Relaxed structures: HfZrTi2Si4

In HfZrTi2Si4, every Ti atom was replaced by V, Nb or Ta. Each began in the structure of HfZrTi2Si4, and the atoms and the lattice relaxed within its symmetry.

HfZrTi2Si4 (Pmm2), unstable to distortion according to a learned potential, relaxed in PBEsol (VASP):
{"group": "Pmm2", "cell": {"a": 3.661, "b": 7.469, "c": 4.693}, "sites": [["Hf", "1d", 0.5, 0.5, 0.4826], ["Si", "2g", 0, 0.2405, 0.6064], ["Si", "2h", 0.5, 0.2618, 0.9942], ["Ti", "1b", 0, 0.5, 0.9883], ["Ti", "1c", 0.5, 0, 0.6138], ["Zr", "1a", 0, 0, 0.1202]]}

HfZrV2Si4 (Pmm2), unstable to distortion according to a learned potential, relaxed in PBEsol (VASP):
{"group": "Pmm2", "cell": {"a": 3.548, "b": 7.252, "c": 4.765}, "sites": [["Hf", "1d", 0.5, 0.5, 0.4603], ["Si", "2g", 0, 0.2361, 0.6217], ["Si", "2h", 0.5, 0.2655, 0.9793], ["V", "1b", 0, 0.5, 0.9706], ["V", "1c", 0.5, 0, 0.6319], ["Zr", "1a", 0, 0, 0.141]]}

HfZrNb2Si4 (Pmm2), unstable to distortion according to a learned potential, relaxed in PBEsol (VASP):
{"group": "Pmm2", "cell": {"a": 3.67, "b": 7.478, "c": 4.82}, "sites": [["Hf", "1d", 0.5, 0.5, 0.4942], ["Nb", "1b", 0, 0.5, 0.0041], ["Nb", "1c", 0.5, 0, 0.599], ["Si", "2g", 0, 0.2457, 0.601], ["Si", "2h", 0.5, 0.2559, 0.9991], ["Zr", "1a", 0, 0, 0.1086]]}

HfZrTa2Si4 (Pmm2), unstable to distortion according to a learned potential, relaxed in r2SCAN (VASP):
{"group": "Pmm2", "cell": {"a": 3.665, "b": 7.499, "c": 4.919}, "sites": [["Hf", "1d", 0.5, 0.5, 0.4889], ["Si", "2g", 0, 0.2445, 0.61], ["Si", "2h", 0.5, 0.2574, 0.9894], ["Ta", "1b", 0, 0.5, 0.9976], ["Ta", "1c", 0.5, 0, 0.6062], ["Zr", "1a", 0, 0, 0.1143]]}

HfZrTa2Si4 (Pmm2), unstable to distortion according to a learned potential, relaxed in PBEsol (VASP):
{"group": "Pmm2", "cell": {"a": 3.682, "b": 7.444, "c": 4.824}, "sites": [["Hf", "1d", 0.5, 0.5, 0.4922], ["Si", "2g", 0, 0.2455, 0.6001], ["Si", "2h", 0.5, 0.2559, 0.0006], ["Ta", "1b", 0, 0.5, 0.0017], ["Ta", "1c", 0.5, 0, 0.6009], ["Zr", "1a", 0, 0, 0.1099]]}

HfZrV2Si4 (Pmm2), held on the lattice of HfZrTi2Si4, relaxed in r2SCAN (VASP):
{"group": "Pmm2", "cell": {"a": 3.667, "b": 7.514, "c": 4.771}, "sites": [["Hf", "1d", 0.5, 0.5, 0.455], ["Si", "2g", 0, 0.2338, 0.6278], ["Si", "2h", 0.5, 0.2685, 0.9727], ["V", "1b", 0, 0.5, 0.9594], ["V", "1c", 0.5, 0, 0.6441], ["Zr", "1a", 0, 0, 0.1465]]}

HfZrV2Si4 (Pmm2), held on the lattice of HfZrTi2Si4, relaxed in PBEsol (VASP):
{"group": "Pmm2", "cell": {"a": 3.661, "b": 7.469, "c": 4.693}, "sites": [["Hf", "1d", 0.5, 0.5, 0.4582], ["Si", "2g", 0, 0.2349, 0.6216], ["Si", "2h", 0.5, 0.2668, 0.9795], ["V", "1b", 0, 0.5, 0.9623], ["V", "1c", 0.5, 0, 0.6403], ["Zr", "1a", 0, 0, 0.1431]]}
